Computed properties of ZrW3O8 (P1)

ZrW3O8 was built from ZrO2 (P21/c) by replacing 75% of the Zr by W in an ordered pattern.

Method
The geometry is from PBEsol (VASP, 520 eV cutoff). Values from the machine-learned potential SevenNet-0 follow a separate relaxation.

Computing times, on virtual CPUs of a shared server
Method | k-points | One run
PBEsol (VASP) | 6×6×6 | 3.4 min on 4 CPUs
SevenNet-0 | n/a | under 1 s on 1 CPU
One run is the wall time to compute the 12-atom cell from scratch, at fixed geometry with those k-points, plus any analysis of its bands, orbitals and charges, which differs between methods.

The density of states is a broadened average over interpolated bands, and can be 20% or more from the value at the Fermi level itself.

Properties
Property | Method and value
Formation energy (eV/atom) | PBEsol gives −2.131
Volume per atom (Å³) | PBEsol gives 10.49, SevenNet-0 gives 11.90
Bulk modulus (GPa) | SevenNet-0 gives 168
Density of states within 0.4 eV of E_F (states/eV per atom) | PBEsol gives 0.41

It has no band gap in PBEsol, and the states at the Fermi level are mainly W d.

Stability
At 0 K, SevenNet-0 finds no imaginary vibration at the zone centre.

Structure
The crystal is triclinic (P1). Its primitive cell in extended XYZ format, in Å:
12
Lattice="0.0316 4.9369 0.2347 4.752 0.0319 -0.0068 0.0024 -1.0816 -5.4179" pbc="T T T"
O 0.963 -0.669 -4.725
O 1.403 -0.04 -2.069
O 1.162 2.767 0.034
O 3.609 1.576 -2.536
O 1.16 2.298 -2.667
O 3.633 1.046 -5.167
O 3.35 4.043 -3.226
O 3.9 4.561 -0.445
W 4.49 2.618 -4.141
W 2.133 0.719 -3.751
W 0.245 1.179 -1.009
Zr 2.669 3.225 -1.437